Relaxed structures: Ge2BiSbS5

A uniaxial stress strained Ge2BiSbS5 along [0001]. Positive strain is tensile. Indices refer to the conventional cell of the ordered crystal (R3m). The atoms and the rest of the lattice relaxed, so that the only stress is the imposed one.

Ge2BiSbS5 (R3m), -0.8% uniaxial strain along [0001], relaxed in rev-vdW-DF2 (VASP):
{"group": "R3m", "cell": {"a": 3.874, "c": 48.481}, "sites": [["Bi", "3a", 0, 0, 0.3101], ["Ge", "3a", 0, 0, 0.0893], ["Ge", "3a", 0, 0, 0.4916], ["S", "3a", 0, 0, 0.008], ["S", "3a", 0, 0, 0.2013], ["S", "3a", 0, 0, 0.3983], ["S", "3a", 0, 0, 0.6021], ["S", "3a", 0, 0, 0.8001], ["Sb", "3a", 0, 0, 0.8992]]}

Ge2BiSbS5 (R3m), +0.8% uniaxial strain along [0001], relaxed in rev-vdW-DF2 (VASP):
{"group": "R3m", "cell": {"a": 3.862, "c": 49.263}, "sites": [["Bi", "3a", 0, 0, 0.6904], ["Ge", "3a", 0, 0, 0.5082], ["Ge", "3a", 0, 0, 0.9108], ["S", "3a", 0, 0, 0.1996], ["S", "3a", 0, 0, 0.3979], ["S", "3a", 0, 0, 0.6016], ["S", "3a", 0, 0, 0.7982], ["S", "3a", 0, 0, 0.9927], ["Sb", "3a", 0, 0, 0.1005]]}

Ge2BiSbS5 (R3m), +1.6% uniaxial strain along [0001], relaxed in rev-vdW-DF2 (VASP):
{"group": "R3m", "cell": {"a": 3.856, "c": 49.654}, "sites": [["Bi", "3a", 0, 0, 0.6906], ["Ge", "3a", 0, 0, 0.5082], ["Ge", "3a", 0, 0, 0.9109], ["S", "3a", 0, 0, 0.1994], ["S", "3a", 0, 0, 0.3979], ["S", "3a", 0, 0, 0.6016], ["S", "3a", 0, 0, 0.7978], ["S", "3a", 0, 0, 0.9931], ["Sb", "3a", 0, 0, 0.1004]]}

Ge2BiSbS5 (R3m), +1.6% uniaxial strain along [0001], other dimensions held, relaxed in rev-vdW-DF2 (VASP):
{"group": "R3m", "cell": {"a": 3.868, "c": 49.654}, "sites": [["Bi", "3a", 0, 0, 0.6909], ["Ge", "3a", 0, 0, 0.5081], ["Ge", "3a", 0, 0, 0.9108], ["S", "3a", 0, 0, 0.1992], ["S", "3a", 0, 0, 0.3981], ["S", "3a", 0, 0, 0.6013], ["S", "3a", 0, 0, 0.7977], ["S", "3a", 0, 0, 0.9935], ["Sb", "3a", 0, 0, 0.1004]]}
